Computed properties of PbMoSe4 (P3m1)

This crystal was modelled from SnMoS4 (P3m1; itself made from SnS2 by substitution) by replacing S by Se, then replacing Sn by Pb.

VASP relaxed the cell in rev-vdW-DF2, with PBE PAW potentials (Se, Mo_sv, Pb_d), a 450 eV cutoff, Gaussian smearing of 0.1 eV.

Computing times, on virtual CPUs of a shared server
Method | k-points | One run
rev-vdW-DF2 (VASP) | 12×12×3 | 2.6 min on 1 CPU
MS2 (VASP) | 12×12×3 | 4.7 min on 2 CPUs
One run is the wall time to compute the 6-atom cell from scratch, at fixed geometry with those k-points, plus any analysis of its bands, orbitals and charges, which differs between methods.

A machine-learned potential finds that this structure, once disturbed, distorts and gains at least 89 meV per atom. The density of states is a broadened average over interpolated bands, and can be 20% or more from the value at the Fermi level itself.

Property | rev-vdW-DF2
Formation energy (eV/atom) | −0.098
Volume per atom (Å³) | 23.47
Density of states at E_F (states/eV per atom) | 0.71

It has no band gap in rev-vdW-DF2, and the states at the Fermi level are mainly Se p and Mo d.

The crystal is trigonal (P3m1). Its primitive cell in POSCAR format:
PbMoSe4
1.0
3.524 0 0
-1.762 3.0519 0
0 0 13.0963
Se Mo Pb
4 1 1
Direct
0.6667 0.3333 0.7507
0.3333 0.6667 0.2802
0 0 0.9629
0 0 0.5057
0.3333 0.6667 0.6282
0.6667 0.3333 0.1222